Zn6S3Se2Te (P3m1)

Zn6S3Se2Te was derived from Cd6S3Se2Te (P3m1; itself made from CdSe by substitution) by replacing Cd by Zn.

Method
Structure relaxed by PBE in the program VASP. Also run on that structure: the hybrid HSE03 (VASP) and PBEsol (GPAW). Relaxed separately: the machine-learned potential PET-MAD-S 1.6.

Computing times, on virtual CPUs of a shared server
Method | k-points | One run
PBE (VASP) | 8×8×2 | not given
PBEsol (GPAW) | 8×8×2 | 4.3 min on 2 CPUs
HSE03 (VASP) | 4×4×1 | not given
PET-MAD-S 1.6 | n/a | under 1 s on 1 CPU
One run is the wall time to compute the 12-atom cell from scratch, at fixed geometry with those k-points, plus any analysis of its bands, orbitals and charges, which differs between methods.

Spin-orbit coupling is left out of the properties listed below, though the crystal holds Te. The formation energy's elemental references include the S8 molecule.

Structure
The crystal is trigonal (P3m1). Its primitive cell in POSCAR format:
Zn6S3Se2Te
1.0
-2.0015 -3.4668 0
-2.0015 3.4668 0
0 0 -19.7183
S Se Zn Te
3 2 6 1
Direct
0.3333 0.6667 0.8767
0.3333 0.6667 0.5505
0 0 0.0332
0 0 0.7145
0.3333 0.6667 0.1971
0 0 0.8408
0.3333 0.6667 0.6703
0 0 0.5143
0.3333 0.6667 0.322
0 0 0.153
0.3333 0.6667 0.9968
0 0 0.379

Properties
Property | Method and value
Band gap (eV) | PBE gives 0.24, HSE03 gives 1.00, PBEsol gives 0.14
Formation energy (eV/atom) | PBE gives −0.672, PET-MAD-S 1.6 gives −0.857
Volume per atom (Å³) | PBE gives 22.80, PET-MAD-S 1.6 gives 22.06
Bulk modulus (GPa) | PET-MAD-S 1.6 gives 64

The PBE gap is so narrow that the bands may be crossed or inverted.

Stability
At 0 K, PET-MAD-S 1.6 finds no imaginary vibration in a supercell of 48 atoms.